Relaxed structures: CdZn3O4

Biaxial strain was applied to CdZn3O4 in the (0001) plane. Positive strain is tensile. Indices refer to the conventional cell of the ordered crystal (R-3m). The atoms and the rest of the lattice relaxed, so that the only stress is the imposed one.

CdZn3O4 (R-3m), relaxed in PBEsol (VASP):
{"group": "R-3m", "cell": {"a": 3.088, "c": 30.596}, "sites": [["Cd", "3b", 0, 0, 0.5], ["O", "6c", 0, 0, 0.1177], ["O", "6c", 0, 0, 0.3729], ["Zn", "3a", 0, 0, 0], ["Zn", "6c", 0, 0, 0.2541]]}

CdZn3O4 (R-3m), relaxed in PBEsol+U (Quantum ESPRESSO):
{"group": "R-3m", "cell": {"a": 3.084, "c": 30.555}, "sites": [["Cd", "3b", 0, 0, 0.5], ["O", "6c", 0, 0, 0.1179], ["O", "6c", 0, 0, 0.3729], ["Zn", "3a", 0, 0, 0], ["Zn", "6c", 0, 0, 0.2541]]}

CdZn3O4 (R-3m), -2% biaxial strain in the (0001) plane, relaxed in r2SCAN (VASP):
{"group": "R-3m", "cell": {"a": 3.032, "c": 31.161}, "sites": [["Cd", "3b", 0, 0, 0.5], ["O", "6c", 0, 0, 0.1177], ["O", "6c", 0, 0, 0.3728], ["Zn", "3a", 0, 0, 0], ["Zn", "6c", 0, 0, 0.2543]]}

CdZn3O4 (R-3m), -2% biaxial strain in the (0001) plane, relaxed in PBEsol (VASP):
{"group": "R-3m", "cell": {"a": 3.027, "c": 31.155}, "sites": [["Cd", "3b", 0, 0, 0.5], ["O", "6c", 0, 0, 0.1177], ["O", "6c", 0, 0, 0.3729], ["Zn", "3a", 0, 0, 0], ["Zn", "6c", 0, 0, 0.2541]]}

CdZn3O4 (R-3m), -1% biaxial strain in the (0001) plane, relaxed in r2SCAN (VASP):
{"group": "R-3m", "cell": {"a": 3.063, "c": 30.892}, "sites": [["Cd", "3b", 0, 0, 0.5], ["O", "6c", 0, 0, 0.1178], ["O", "6c", 0, 0, 0.3729], ["Zn", "3a", 0, 0, 0], ["Zn", "6c", 0, 0, 0.2541]]}

CdZn3O4 (R-3m), -1% biaxial strain in the (0001) plane, relaxed in PBEsol (VASP):
{"group": "R-3m", "cell": {"a": 3.057, "c": 30.876}, "sites": [["Cd", "3b", 0, 0, 0.5], ["O", "6c", 0, 0, 0.1177], ["O", "6c", 0, 0, 0.3729], ["Zn", "3a", 0, 0, 0], ["Zn", "6c", 0, 0, 0.2541]]}

CdZn3O4 (R-3m), +1% biaxial strain in the (0001) plane, relaxed in r2SCAN (VASP):
{"group": "R-3m", "cell": {"a": 3.125, "c": 30.393}, "sites": [["Cd", "3b", 0, 0, 0.5], ["O", "6c", 0, 0, 0.1179], ["O", "6c", 0, 0, 0.3729], ["Zn", "3a", 0, 0, 0], ["Zn", "6c", 0, 0, 0.2541]]}

CdZn3O4 (R-3m), +1% biaxial strain in the (0001) plane, relaxed in PBEsol (VASP):
{"group": "R-3m", "cell": {"a": 3.119, "c": 30.317}, "sites": [["Cd", "3b", 0, 0, 0.5], ["O", "6c", 0, 0, 0.1177], ["O", "6c", 0, 0, 0.3729], ["Zn", "3a", 0, 0, 0], ["Zn", "6c", 0, 0, 0.2541]]}

CdZn3O4 (R-3m), +2% biaxial strain in the (0001) plane, relaxed in r2SCAN (VASP):
{"group": "R-3m", "cell": {"a": 3.156, "c": 30.133}, "sites": [["Cd", "3b", 0, 0, 0.5], ["O", "6c", 0, 0, 0.1179], ["O", "6c", 0, 0, 0.3729], ["Zn", "3a", 0, 0, 0], ["Zn", "6c", 0, 0, 0.2541]]}

CdZn3O4 (R-3m), +2% biaxial strain in the (0001) plane, relaxed in PBEsol (VASP):
{"group": "R-3m", "cell": {"a": 3.15, "c": 30.038}, "sites": [["Cd", "3b", 0, 0, 0.5], ["O", "6c", 0, 0, 0.1178], ["O", "6c", 0, 0, 0.3729], ["Zn", "3a", 0, 0, 0], ["Zn", "6c", 0, 0, 0.2541]]}

CdZn3O4 (R-3m), +2% biaxial strain in the (0001) plane, relaxed in PBEsol+U (Quantum ESPRESSO):
{"group": "R-3m", "cell": {"a": 3.145, "c": 30.005}, "sites": [["Cd", "3b", 0, 0, 0.5], ["O", "6c", 0, 0, 0.118], ["O", "6c", 0, 0, 0.3729], ["Zn", "3a", 0, 0, 0], ["Zn", "6c", 0, 0, 0.2541]]}

CdZn3O4 (R-3m), +2% biaxial strain in the (0001) plane, other dimensions held, relaxed in r2SCAN (VASP):
{"group": "R-3m", "cell": {"a": 3.156, "c": 30.646}, "sites": [["Cd", "3b", 0, 0, 0.5], ["O", "6c", 0, 0, 0.118], ["O", "6c", 0, 0, 0.3729], ["Zn", "3a", 0, 0, 0], ["Zn", "6c", 0, 0, 0.254]]}

CdZn3O4 (R-3m), +2% biaxial strain in the (0001) plane, other dimensions held, relaxed in PBEsol (VASP):
{"group": "R-3m", "cell": {"a": 3.15, "c": 30.596}, "sites": [["Cd", "3b", 0, 0, 0.5], ["O", "6c", 0, 0, 0.1179], ["O", "6c", 0, 0, 0.3729], ["Zn", "3a", 0, 0, 0], ["Zn", "6c", 0, 0, 0.254]]}
